Relaxed structures: TaPt2Ni

In TaPt2Ni, every Ta atom was replaced by Ti, Hf or W. Each began in the structure of TaPt2Ni, and the atoms and the lattice relaxed within its symmetry.

TaPt2Ni (I4/mmm), relaxed in SOGGA11 (VASP):
{"group": "I4/mmm", "cell": {"a": 3.895, "c": 7.834}, "sites": [["Ni", "2b", 0, 0, 0.5], ["Pt", "4d", 0, 0.5, 0.25], ["Ta", "2a", 0, 0, 0]]}

TaPt2Ni (I4/mmm), relaxed in TPSS (VASP):
{"group": "I4/mmm", "cell": {"a": 3.854, "c": 7.83}, "sites": [["Ni", "2b", 0, 0, 0.5], ["Pt", "4d", 0, 0.5, 0.25], ["Ta", "2a", 0, 0, 0]]}

TiPt2Ni (I4/mmm), relaxed in r2SCAN (our DFT code):
{"group": "I4/mmm", "cell": {"a": 3.855, "c": 7.52}, "sites": [["Ni", "2b", 0, 0, 0.5], ["Pt", "4d", 0, 0.5, 0.25], ["Ti", "2a", 0, 0, 0]]}

TiPt2Ni (I4/mmm), relaxed in PBEsol (our DFT code):
{"group": "I4/mmm", "cell": {"a": 3.83, "c": 7.501}, "sites": [["Ni", "2b", 0, 0, 0.5], ["Pt", "4d", 0, 0.5, 0.25], ["Ti", "2a", 0, 0, 0]]}

TiPt2Ni (I4/mmm), relaxed in rev-vdW-DF2 (VASP):
{"group": "I4/mmm", "cell": {"a": 3.86, "c": 7.543}, "sites": [["Ni", "2b", 0, 0, 0.5], ["Pt", "4d", 0, 0.5, 0.25], ["Ti", "2a", 0, 0, 0]]}

TiPt2Ni (I4/mmm), relaxed in TPSS (VASP):
{"group": "I4/mmm", "cell": {"a": 3.854, "c": 7.537}, "sites": [["Ni", "2b", 0, 0, 0.5], ["Pt", "4d", 0, 0.5, 0.25], ["Ti", "2a", 0, 0, 0]]}

HfPt2Ni (I4/mmm), relaxed in r2SCAN (our DFT code) (doubtful: two programs disagree under PBEsol):
{"group": "I4/mmm", "cell": {"a": 3.922, "c": 7.87}, "sites": [["Hf", "2a", 0, 0, 0], ["Ni", "2b", 0, 0, 0.5], ["Pt", "4d", 0, 0.5, 0.25]]}

HfPt2Ni (I4/mmm), relaxed in PBEsol (our DFT code) (doubtful: two programs disagree under PBEsol):
{"group": "I4/mmm", "cell": {"a": 3.894, "c": 7.859}, "sites": [["Hf", "2a", 0, 0, 0], ["Ni", "2b", 0, 0, 0.5], ["Pt", "4d", 0, 0.5, 0.25]]}

HfPt2Ni (I4/mmm), relaxed in rev-vdW-DF2 (VASP):
{"group": "I4/mmm", "cell": {"a": 3.925, "c": 7.878}, "sites": [["Hf", "2a", 0, 0, 0], ["Ni", "2b", 0, 0, 0.5], ["Pt", "4d", 0, 0.5, 0.25]]}

HfPt2Ni (I4/mmm), relaxed in TPSS (VASP):
{"group": "I4/mmm", "cell": {"a": 3.917, "c": 7.884}, "sites": [["Hf", "2a", 0, 0, 0], ["Ni", "2b", 0, 0, 0.5], ["Pt", "4d", 0, 0.5, 0.25]]}

WPt2Ni (I4/mmm), relaxed in SOGGA11 (VASP):
{"group": "I4/mmm", "cell": {"a": 3.842, "c": 7.792}, "sites": [["Ni", "2b", 0, 0, 0.5], ["Pt", "4d", 0, 0.5, 0.25], ["W", "2a", 0, 0, 0]]}

WPt2Ni (I4/mmm), relaxed in rev-vdW-DF2 (VASP):
{"group": "I4/mmm", "cell": {"a": 3.814, "c": 7.772}, "sites": [["Ni", "2b", 0, 0, 0.5], ["Pt", "4d", 0, 0.5, 0.25], ["W", "2a", 0, 0, 0]]}

WPt2Ni (I4/mmm), relaxed in TPSS (VASP):
{"group": "I4/mmm", "cell": {"a": 3.805, "c": 7.764}, "sites": [["Ni", "2b", 0, 0, 0.5], ["Pt", "4d", 0, 0.5, 0.25], ["W", "2a", 0, 0, 0]]}

WPt2Ni (I4/mmm), held on the lattice of TaPt2Ni, spin-polarized, relaxed in r2SCAN (our DFT code):
{"group": "I4/mmm", "cell": {"a": 3.853, "c": 7.799}, "sites": [["Ni", "2b", 0, 0, 0.5], ["Pt", "4d", 0, 0.5, 0.25], ["W", "2a", 0, 0, 0]]}

WPt2Ni (I4/mmm), held on the lattice of TaPt2Ni, spin-polarized, relaxed in PBEsol (our DFT code):
{"group": "I4/mmm", "cell": {"a": 3.833, "c": 7.781}, "sites": [["Ni", "2b", 0, 0, 0.5], ["Pt", "4d", 0, 0.5, 0.25], ["W", "2a", 0, 0, 0]]}

WPt2Ni (I4/mmm), held on the lattice of TaPt2Ni, spin-polarized, relaxed in rev-vdW-DF2 (VASP):
{"group": "I4/mmm", "cell": {"a": 3.862, "c": 7.822}, "sites": [["Ni", "2b", 0, 0, 0.5], ["Pt", "4d", 0, 0.5, 0.25], ["W", "2a", 0, 0, 0]]}

WPt2Ni (I4/mmm), held on the lattice of TaPt2Ni, spin-polarized, relaxed in TPSS (VASP):
{"group": "I4/mmm", "cell": {"a": 3.854, "c": 7.83}, "sites": [["Ni", "2b", 0, 0, 0.5], ["Pt", "4d", 0, 0.5, 0.25], ["W", "2a", 0, 0, 0]]}
